Monoclinic Sn3Ge7Pb2 from first principles

Sn3Ge7Pb2 was modelled from Sn3Ge7Si2 (Cm; itself made from Ge by substitution) by replacing Si by Pb.

How was it computed?
We optimised the atoms and lattice with plane-wave r2SCAN in VASP, keeping the symmetry. For comparison we relaxed it with the machine-learned potential PET-OMAD-S and optB88-vdW (VASP).

Computing times, on virtual CPUs of a shared Intel Xeon server
Method | k-points | One run
r2SCAN (VASP) | 8×8×3 | not given
r2SCAN (GPAW) | 8×8×3 | 15 min on 8 CPUs
optB88-vdW (VASP) | 8×8×3 | not given
TPSS (VASP) | 8×8×3 | not given
HSE06 (VASP) | 4×4×2 | not given
PET-OMAD-S | n/a | under 1 s on 1 CPU
One run is the wall time to compute the 12-atom cell from scratch, at fixed geometry with those k-points, plus any analysis of its bands, orbitals and charges, which differs between methods.

What does the calculation predict?
Formation energy (eV/atom): r2SCAN gives 0.162, PET-OMAD-S gives 0.143, optB88-vdW gives 0.162
Volume per atom (Å³): r2SCAN gives 28.73, PET-OMAD-S gives 28.55, optB88-vdW gives 30.23
Bulk modulus (GPa): PET-OMAD-S gives 47

It has no band gap in r2SCAN.

What is known of its stability?
At 0 K, PET-OMAD-S finds no imaginary vibration in a supercell of 24 atoms. In r2SCAN it is unstable against its elements.

Where are the atoms?
The crystal is monoclinic (Cm). Its primitive cell in POSCAR format:
Sn3Ge7Pb2
1.0
0 0 -4.3106
2.2182 -7.7475 2.1553
-10.3286 0.0238 0
Pb Ge Sn
2 7 3
Direct
0.7926 0.5853 0.5273
0.1312 0.2624 0.2048
0.5292 0.0585 0.13
0.4089 0.8178 0.2376
0.1908 0.3816 0.4741
0.599 0.198 0.7434
0.0812 0.1623 0.6013
0.2591 0.5182 0.0726
0.739 0.478 0.932
0.9302 0.8604 0.3981
0.475 0.9499 0.8687
0.8639 0.7277 0.8101